Relaxed structures: CrB

In CrB, a fraction x of the Cr atoms was replaced by W. Every composition used one cell of 16 atoms with 8 of these sites, and the atoms and the lattice relaxed.

CrB (I41/amd), relaxed in BEEF-vdW (VASP):
{"group": "I4_1/amd", "origin": 2, "cell": {"a": 2.918, "c": 15.68}, "sites": [["B", "8e", 0, 0.25, 0.2176], ["Cr", "8e", 0, 0.25, 0.0728]]}

Cr3WB4 (Pc), relaxed in PBEsol (VASP):
{"group": "Pc", "cell": {"a": 4.186, "b": 4.187, "c": 8.248, "beta": 104.75}, "sites": [["B", "2a", 0.1489, 0.3681, 0.8115], ["B", "2a", 0.3467, 0.1242, 0.6884], ["B", "2a", 0.666, 0.1188, 0.3197], ["B", "2a", 0.8423, 0.373, 0.1885], ["Cr", "2a", 0.2009, 0.1289, 0.3927], ["Cr", "2a", 0.6925, 0.3793, 0.8928], ["Cr", "2a", 0.8036, 0.1241, 0.6079], ["W", "2a", 0.2991, 0.374, 0.0986]]}

Cr3WB4 (Pc), relaxed in BEEF-vdW (VASP):
{"group": "Pc", "cell": {"a": 4.22, "b": 4.221, "c": 8.318, "beta": 104.74}, "sites": [["B", "2a", 0.1491, 0.3685, 0.8112], ["B", "2a", 0.3467, 0.1242, 0.6889], ["B", "2a", 0.6653, 0.1191, 0.3187], ["B", "2a", 0.8427, 0.3731, 0.189], ["Cr", "2a", 0.2005, 0.1284, 0.393], ["Cr", "2a", 0.6931, 0.3787, 0.893], ["Cr", "2a", 0.8034, 0.1242, 0.6075], ["W", "2a", 0.2992, 0.3741, 0.0987]]}

CrWB2 (I41md), relaxed in r2SCAN (VASP):
{"group": "I4_1md", "cell": {"a": 3.029, "c": 16.319}, "sites": [["B", "4a", 0, 0, 0.5958], ["B", "4a", 0, 0, 0.908], ["Cr", "4a", 0, 0, 0.4456], ["W", "4a", 0, 0, 0.0506]]}

CrWB2 (I41md), relaxed in BEEF-vdW (VASP):
{"group": "I4_1md", "cell": {"a": 3.042, "c": 16.41}, "sites": [["B", "4a", 0, 0, 0.596], ["B", "4a", 0, 0, 0.9079], ["Cr", "4a", 0, 0, 0.4455], ["W", "4a", 0, 0, 0.0506]]}

CrW7B8 (C2), relaxed in PBEsol (VASP):
{"group": "C2", "cell": {"a": 4.384, "b": 16.736, "c": 4.384, "beta": 90.11}, "sites": [["B", "2a", 0, 0.157, 0], ["B", "2a", 0, 0.8417, 0], ["B", "2b", 0, 0.3416, 0.5], ["B", "2b", 0, 0.6591, 0.5], ["B", "4c", 0.2451, 0.9034, 0.7449], ["B", "4c", 0.2488, 0.5947, 0.7492], ["Cr", "2b", 0, 0.8067, 0.5], ["W", "2a", 0, 0.3024, 0], ["W", "2a", 0, 0.6988, 0], ["W", "2b", 0, 0.1988, 0.5], ["W", "4c", 0.248, 0.4462, 0.7519], ["W", "4c", 0.25, 0.0525, 0.7493]]}

CrW7B8 (C2), relaxed in BEEF-vdW (VASP):
{"group": "C2", "cell": {"a": 4.416, "b": 16.861, "c": 4.416, "beta": 90.1}, "sites": [["B", "2a", 0, 0.157, 0], ["B", "2a", 0, 0.8419, 0], ["B", "2b", 0, 0.3418, 0.5], ["B", "2b", 0, 0.6589, 0.5], ["B", "4c", 0.2453, 0.9033, 0.7451], ["B", "4c", 0.2489, 0.5949, 0.7492], ["Cr", "2b", 0, 0.8065, 0.5], ["W", "2a", 0, 0.3025, 0], ["W", "2a", 0, 0.6987, 0], ["W", "2b", 0, 0.1987, 0.5], ["W", "4c", 0.2482, 0.4462, 0.7517], ["W", "4c", 0.2499, 0.5526, 0.2506]]}

WB (I41/amd), relaxed in BEEF-vdW (VASP):
{"group": "I4_1/amd", "origin": 2, "cell": {"a": 3.147, "c": 16.967}, "sites": [["B", "8e", 0, 0.25, 0.2187], ["W", "8e", 0, 0.25, 0.0719]]}
